Relaxed structures: In2PAs

Films of In2PAs with (11-20) faces were cut to different thicknesses. Each has the bulk's composition, and bare surfaces. The in-plane lattice was held at the bulk's, and all atoms relaxed.

The (11-20) surface of In2PAs (P3m1), 4.2 Å film, relaxed in PBEsol (GPAW):
8
Lattice="6.9281 0 0 0 7.2957 0 0 0 15.1108" pbc="T T F"
As 1.025 3.724 6.164
P 4.503 6.005 6.346
In 3.391 3.934 7.205
In 6.823 5.792 7.253
In 3.391 0.286 7.906
In 6.823 2.144 7.858
P 4.503 2.357 8.764
As 1.025 0.076 8.947

The (11-20) surface of In2PAs (P3m1), 6.3 Å film, relaxed in PBEsol (GPAW):
12
Lattice="6.9281 0 0 0 7.2957 0 0 0 17.2216" pbc="T T F"
As 0.922 3.441 6.213
P 4.398 6.229 6.34
In 3.354 4.022 6.899
In 6.785 5.711 6.862
As 1.028 0.016 8.611
In 0.15 2.543 8.611
P 4.471 2.454 8.611
In 3.726 7.249 8.611
In 3.354 4.022 10.323
In 6.785 5.711 10.359
P 4.398 6.229 10.881
As 0.922 3.441 11.009

The (11-20) surface of In2PAs (P3m1), 8.4 Å film, relaxed in PBEsol (GPAW):
16
Lattice="6.9281 0 0 0 7.2957 0 0 0 19.3324" pbc="T T F"
As 0.917 3.502 6.165
P 4.387 6.175 6.375
In 3.3 4.021 7.032
In 6.752 5.691 7
In 0.091 2.489 8.455
In 3.661 7.282 8.54
P 4.449 2.436 8.635
As 0.997 0.018 8.665
As 0.997 3.666 10.668
P 4.449 6.084 10.698
In 3.661 3.634 10.792
In 0.091 6.137 10.877
In 3.3 0.373 12.3
In 6.752 2.043 12.333
P 4.387 2.527 12.958
As 0.917 7.15 13.168
